Crystal record: SnSiO4 (Cc)

The starting structure is that of SiO2 (C2/c), with half of the Si replaced by Sn in one ordered arrangement.

Method
Structure relaxed by PBE in the program VASP. Also run on that structure: the hybrid HSE06@PBE (GPAW). Relaxed separately: the machine-learned potential MACE-MPA-0.

Computing times, on virtual CPUs of a shared server
Method | k-points | One run
PBE (VASP) | 6×6×3 | not given
HSE06@PBE (GPAW) | 3×3×2 | 2.6 min on 4 CPUs
MACE-MPA-0 | n/a | under 1 s on 1 CPU
One run is the wall time to compute the 12-atom cell from scratch, at fixed geometry with those k-points, plus any analysis of its bands, orbitals and charges, which differs between methods.

Structure
data_SnSiO4
_symmetry_space_group_name_H-M 'Cc'
_symmetry_Int_Tables_number 9
_cell_length_a 9.594
_cell_length_b 5.218
_cell_length_c 9.415
_cell_angle_alpha 90
_cell_angle_beta 113.69
_cell_angle_gamma 90
loop_
_atom_site_label
_atom_site_fract_x
_atom_site_fract_y
_atom_site_fract_z
O1 0.3207 0.1811 0.8243
O2 0.1918 0.3841 0.1681
O3 0.4807 0.4872 0.2358
O4 0.2542 0.2233 0.5246
Si1 0.3125 0.618 0.186
Sn1 0.19 0.1131 0.3111

Si has 4 O at 1.62 to 1.65 Å; Sn has 4 O at 1.94 to 1.96 Å.

Stability
At 0 K, MACE-MPA-0 finds it unstable, with imaginary vibration in a supercell of 48 atoms (down to 32i cm⁻¹).

Properties
Property | Method and value
Band gap (eV) | PBE gives 3.01, HSE06@PBE gives 4.80
Formation energy (eV/atom) | PBE gives −2.037, MACE-MPA-0 gives −2.205
Volume per atom (Å³) | PBE gives 17.98, MACE-MPA-0 gives 18.52
Bulk modulus (GPa) | MACE-MPA-0 gives 23
Harmonic-mean electron mass (m_e) | PBE gives 0.588

In PBE the gap is indirect; the valence edge is mainly O p; the conduction edge is mainly Sn s, O p and O s. The force field rigid-ion Morse has no result, as it relaxes the parent to another structure.